Relaxed structures from a DFT study of a vacancy on N's site in BN (F-43m)

They can include metastable forms, forms that only their symmetry keeps from distorting, and reference structures, such as a clean host or a free molecule. Many lattices were held, and may come from another functional.

A supercell with the defect (32 B and 31 N atoms, charge +3), relaxed in r2SCAN:
63
Lattice="0 7.2267 0 -7.2267 0 0 0 0 7.2267" pbc="T T T"
B -3.605 0.01 0.009
B -1.814 1.798 0.009
B -7.216 3.622 0.009
B -5.429 5.413 0.009
N -2.711 0.902 0.904
N -4.533 2.694 0.902
N -0.889 2.694 0.907
N -6.324 4.516 0.904
N -2.711 4.516 0.904
N -4.533 6.337 0.907
N -0.889 6.337 0.902
B -1.814 0.01 1.796
B -3.605 1.798 1.796
B -5.429 3.622 1.796
B -1.829 3.638 1.828
B -7.216 5.413 1.796
B -3.589 5.398 1.828
B -0.2 2.009 2.007
B -5.218 7.027 2.007
N -4.533 0.9 2.696
N -0.889 0.905 2.696
N -6.327 2.694 2.696
N -2.719 2.708 2.71
N -4.519 4.508 2.71
N -0.903 4.524 2.71
N -6.322 6.337 2.696
N -2.703 6.324 2.71
B -7.216 0.01 3.62
B -5.429 1.798 3.62
B -1.829 1.83 3.636
B -3.612 3.615 3.613
B -0.021 3.638 3.636
B -5.397 5.398 3.636
B -1.807 5.42 3.613
B -3.589 7.206 3.636
N -6.324 0.902 4.518
N -2.711 0.902 4.518
N -4.519 2.708 4.51
N -0.903 2.708 4.525
N -6.324 4.516 4.518
N -2.711 4.516 4.518
N -4.519 6.324 4.525
N -0.903 6.324 4.51
B -5.429 0.01 5.411
B -7.216 1.798 5.411
B -3.589 1.83 5.396
B -5.397 3.638 5.396
B -1.807 3.615 5.418
B -3.612 5.42 5.418
B -0.021 5.398 5.396
B -1.829 7.206 5.396
N -4.533 0.905 6.339
N -0.889 0.9 6.339
N -6.322 2.694 6.339
N -2.703 2.708 6.326
N -4.519 4.524 6.326
N -0.903 4.508 6.326
N -6.327 6.337 6.339
N -2.719 6.324 6.326
B -5.218 2.009 7.025
B -0.2 7.027 7.025
B -3.589 3.638 7.204
B -1.829 5.398 7.204

A supercell with the defect (108 B and 107 N atoms, charge +3), relaxed in r2SCAN:
215
Lattice="0 10.84 0 -10.84 0 0 0 0 10.84" pbc="T T T"
B -7.209 0.01 0.009
B -1.825 1.797 0.009
B -10.831 3.631 0.009
B -3.614 3.614 0
B -1.807 5.421 0
B -7.226 7.226 0
B -9.043 9.015 0.009
B -5.419 9.033 0
N -6.322 0.903 0.903
N -2.712 0.903 0.903
N -8.146 2.694 0.898
N -4.517 2.71 0.903
N -0.888 2.694 0.909
N -9.937 4.519 0.903
N -6.324 4.516 0.901
N -2.71 4.517 0.905
N -8.13 6.323 0.903
N -4.517 6.323 0.903
N -0.903 6.323 0.903
N -9.937 8.128 0.903
N -6.323 8.13 0.905
N -2.71 8.13 0.901
N -4.517 9.937 0.903
N -8.146 9.952 0.909
N -0.887 9.953 0.898
B -1.825 0.009 1.797
B -7.209 1.797 1.797
B -3.624 1.81 1.809
B -9.043 3.631 1.797
B -5.419 3.613 1.807
B -1.845 3.652 1.835
B -7.227 5.421 1.807
B -3.619 5.426 1.811
B -0.003 5.431 1.809
B -9.031 7.216 1.809
B -5.414 7.221 1.811
B -1.807 7.226 1.807
B -10.831 9.015 1.797
B -7.188 8.995 1.835
B -3.614 9.033 1.807
B -5.409 10.837 1.809
B -0.205 2.012 2.012
B -8.828 10.635 2.012
N -8.146 0.898 2.694
N -4.517 0.903 2.71
N -0.887 0.908 2.694
N -9.942 2.694 2.694
N -6.332 2.703 2.703
N -2.718 2.716 2.716
N -8.137 4.508 2.703
N -4.521 4.516 2.71
N -0.91 4.524 2.716
N -9.937 6.323 2.71
N -6.324 6.319 2.71
N -2.71 6.327 2.71
N -8.124 8.122 2.716
N -4.513 8.13 2.71
N -0.896 8.138 2.703
N -6.316 9.93 2.716
N -2.702 9.944 2.703
N -9.932 9.953 2.694
B -10.831 0.009 3.631
B -3.614 0 3.613
B -9.043 1.797 3.631
B -5.419 1.807 3.613
B -7.229 3.611 3.611
B -3.627 3.624 3.624
B -9.033 5.421 3.613
B -5.421 5.419 3.616
B -1.817 5.434 3.624
B -7.216 7.213 3.624
B -3.612 7.228 3.616
B 0 7.226 3.613
B -5.406 9.023 3.624
B -1.804 9.036 3.611
B -1.845 1.835 3.652
B -0.028 3.652 3.652
B -9.005 8.995 3.652
B -7.188 10.812 3.652
N -9.937 0.903 4.519
N -6.323 0.901 4.517
N -2.71 0.905 4.517
N -8.137 2.703 4.508
N -4.521 2.71 4.517
N -0.91 2.716 4.524
N -9.939 4.517 4.517
N -6.327 4.513 4.513
N -2.713 4.52 4.52
N -8.13 6.319 4.517
N -4.517 6.323 4.517
N -0.903 6.327 4.517
N -9.935 8.13 4.517
N -6.32 8.127 4.52
N -2.706 8.134 4.513
N -8.124 9.93 4.524
N -4.513 9.937 4.517
N -0.896 9.944 4.508
B -1.807 0 5.421
B -7.226 1.807 5.421
B -3.619 1.812 5.426
B -0.003 1.81 5.431
B -9.033 3.614 5.421
B -5.421 3.616 5.419
B -1.817 3.624 5.434
B -7.224 5.419 5.419
B -3.617 5.424 5.423
B -0.005 5.426 5.426
B -9.028 7.221 5.426
B -5.416 7.223 5.423
B -1.809 7.228 5.419
B -7.216 9.023 5.434
B -3.612 9.031 5.419
B 0 9.033 5.421
B -9.031 10.837 5.431
B -5.414 10.835 5.426
N -8.13 0.903 6.323
N -4.517 0.903 6.323
N -0.903 0.903 6.323
N -9.937 2.71 6.323
N -6.323 2.71 6.319
N -2.71 2.71 6.327
N -8.13 4.517 6.319
N -4.517 4.516 6.323
N -0.903 4.516 6.328
N -9.937 6.323 6.323
N -6.324 6.323 6.323
N -2.71 6.323 6.323
N -8.13 8.13 6.327
N -4.517 8.13 6.323
N -0.903 8.13 6.319
N -9.937 9.937 6.323
N -6.324 9.937 6.328
N -2.71 9.937 6.319
B -7.227 0 7.226
B -9.03 1.81 7.216
B -5.414 1.812 7.221
B -1.807 1.807 7.226
B -7.216 3.624 7.213
B -3.612 3.616 7.227
B 0 3.613 7.226
B -9.028 5.426 7.221
B -5.416 5.424 7.223
B -1.809 5.419 7.227
B -7.224 7.228 7.227
B -3.617 7.223 7.223
B -0.005 7.221 7.221
B -9.033 9.033 7.226
B -5.421 9.031 7.227
B -1.817 9.023 7.213
B -3.619 10.835 7.221
B -0.003 10.837 7.216
N -9.937 0.903 8.128
N -6.324 0.905 8.13
N -2.71 0.901 8.13
N -8.124 2.716 8.123
N -4.513 2.71 8.13
N -0.896 2.702 8.139
N -9.935 4.516 8.13
N -6.32 4.52 8.127
N -2.706 4.513 8.134
N -8.13 6.327 8.13
N -4.517 6.323 8.13
N -0.903 6.319 8.13
N -9.939 8.13 8.13
N -6.327 8.134 8.134
N -2.713 8.127 8.127
N -8.138 9.944 8.139
N -4.521 9.937 8.13
N -0.91 9.93 8.123
B -9.043 0.01 9.015
B -5.419 0 9.033
B -10.831 1.797 9.015
B -7.188 1.836 8.995
B -3.614 1.807 9.033
B -5.406 3.624 9.023
B -1.804 3.611 9.036
B -9.004 3.652 8.995
B -7.216 5.434 9.023
B -3.612 5.419 9.03
B 0 5.421 9.033
B -9.033 7.226 9.033
B -5.421 7.228 9.03
B -1.817 7.213 9.023
B -7.229 9.036 9.036
B -3.627 9.023 9.023
B -0.028 8.995 8.995
B -1.845 10.812 8.995
N -4.517 0.903 9.937
N -6.316 2.716 9.93
N -2.702 2.703 9.944
N -8.124 4.524 9.93
N -4.513 4.517 9.937
N -0.896 4.508 9.944
N -9.937 6.323 9.937
N -6.323 6.327 9.937
N -2.71 6.319 9.937
N -8.138 8.139 9.944
N -4.521 8.13 9.937
N -0.91 8.123 9.931
N -6.332 9.944 9.944
N -2.718 9.93 9.931
N -8.146 0.909 9.953
N -0.888 0.898 9.953
N -9.931 2.694 9.953
N -9.942 9.952 9.953
B -8.828 2.012 10.635
B -0.205 10.635 10.635
B -5.409 1.81 10.837
B -7.188 3.652 10.811
B -9.03 5.431 10.837
B -5.414 5.426 10.835
B -3.619 7.221 10.835
B -0.003 7.216 10.837
B -1.845 8.995 10.811
B -3.624 10.837 10.837

A supercell with the defect (32 B and 31 N atoms, charge +3), relaxed in HSE06 with r2SCAN's correction to the forces for the k-mesh:
63
Lattice="0 7.1949 0 -7.1949 0 0 0 0 7.1949" pbc="T T T"
B -3.588 0.01 0.008
B -1.806 1.791 0.008
B -7.185 3.607 0.008
B -5.404 5.389 0.008
N -2.699 0.898 0.9
N -4.511 2.684 0.899
N -0.887 2.684 0.902
N -6.296 4.496 0.9
N -2.699 4.496 0.9
N -4.511 6.308 0.902
N -0.887 6.308 0.899
B -1.806 0.01 1.789
B -3.588 1.791 1.789
B -5.404 3.607 1.789
B -1.821 3.621 1.818
B -7.185 5.389 1.789
B -3.574 5.374 1.818
B -0.203 2.003 2.002
B -5.191 6.992 2.002
N -4.511 0.897 2.686
N -0.887 0.9 2.686
N -6.298 2.684 2.686
N -2.706 2.696 2.698
N -4.499 4.488 2.698
N -0.899 4.503 2.698
N -6.295 6.308 2.686
N -2.691 6.296 2.698
B -7.185 0.01 3.605
B -5.404 1.791 3.605
B -1.821 1.82 3.619
B -3.595 3.599 3.598
B -0.02 3.621 3.619
B -5.375 5.374 3.619
B -1.799 5.396 3.598
B -3.574 7.175 3.619
N -6.296 0.898 4.498
N -2.699 0.899 4.498
N -4.499 2.696 4.49
N -0.899 2.696 4.505
N -6.296 4.496 4.498
N -2.699 4.496 4.498
N -4.499 6.296 4.505
N -0.899 6.296 4.49
B -5.404 0.01 5.387
B -7.185 1.791 5.387
B -3.574 1.82 5.372
B -5.375 3.621 5.372
B -1.799 3.599 5.394
B -3.595 5.396 5.394
B -0.02 5.374 5.372
B -1.821 7.175 5.372
N -4.511 0.9 6.31
N -0.887 0.897 6.31
N -6.295 2.684 6.31
N -2.692 2.696 6.298
N -4.499 4.503 6.298
N -0.899 4.488 6.298
N -6.298 6.308 6.31
N -2.706 6.296 6.298
B -5.191 2.004 6.99
B -0.203 6.992 6.99
B -3.574 3.621 7.173
B -1.821 5.374 7.173

A supercell with the defect (32 B and 31 N atoms, charge +3), relaxed in PBEsol with r2SCAN's correction to the forces for the k-mesh:
63
Lattice="0 7.2134 0 -7.2134 0 0 0 0 7.2134" pbc="T T T"
B -3.597 0.01 0.008
B -1.811 1.796 0.008
B -7.204 3.617 0.008
B -5.418 5.402 0.008
N -2.706 0.901 0.903
N -4.523 2.69 0.903
N -0.889 2.69 0.902
N -6.313 4.507 0.903
N -2.706 4.507 0.903
N -4.523 6.324 0.902
N -0.889 6.324 0.904
B -1.811 0.009 1.794
B -3.597 1.796 1.794
B -5.418 3.617 1.794
B -1.824 3.63 1.824
B -7.204 5.402 1.794
B -3.584 5.389 1.824
B -0.199 2.004 2.002
B -5.21 7.015 2.002
N -4.523 0.901 2.692
N -0.889 0.9 2.692
N -6.312 2.69 2.692
N -2.713 2.703 2.705
N -4.511 4.5 2.705
N -0.902 4.514 2.705
N -6.314 6.324 2.692
N -2.699 6.312 2.705
B -7.204 0.009 3.615
B -5.418 1.796 3.615
B -1.824 1.826 3.628
B -3.605 3.609 3.606
B -0.02 3.63 3.628
B -5.387 5.389 3.628
B -1.803 5.41 3.607
B -3.584 7.193 3.628
N -6.313 0.901 4.509
N -2.706 0.901 4.509
N -4.511 2.703 4.502
N -0.901 2.703 4.516
N -6.313 4.507 4.509
N -2.706 4.507 4.509
N -4.511 6.312 4.516
N -0.902 6.312 4.503
B -5.418 0.01 5.4
B -7.204 1.796 5.4
B -3.583 1.826 5.387
B -5.387 3.63 5.387
B -1.803 3.609 5.408
B -3.605 5.41 5.408
B -0.02 5.389 5.387
B -1.824 7.193 5.387
N -4.523 0.9 6.327
N -0.889 0.901 6.327
N -6.313 2.69 6.327
N -2.699 2.703 6.314
N -4.511 4.514 6.314
N -0.901 4.5 6.314
N -6.312 6.324 6.327
N -2.713 6.312 6.314
B -5.209 2.004 7.013
B -0.199 7.015 7.013
B -3.583 3.63 7.191
B -1.824 5.389 7.191
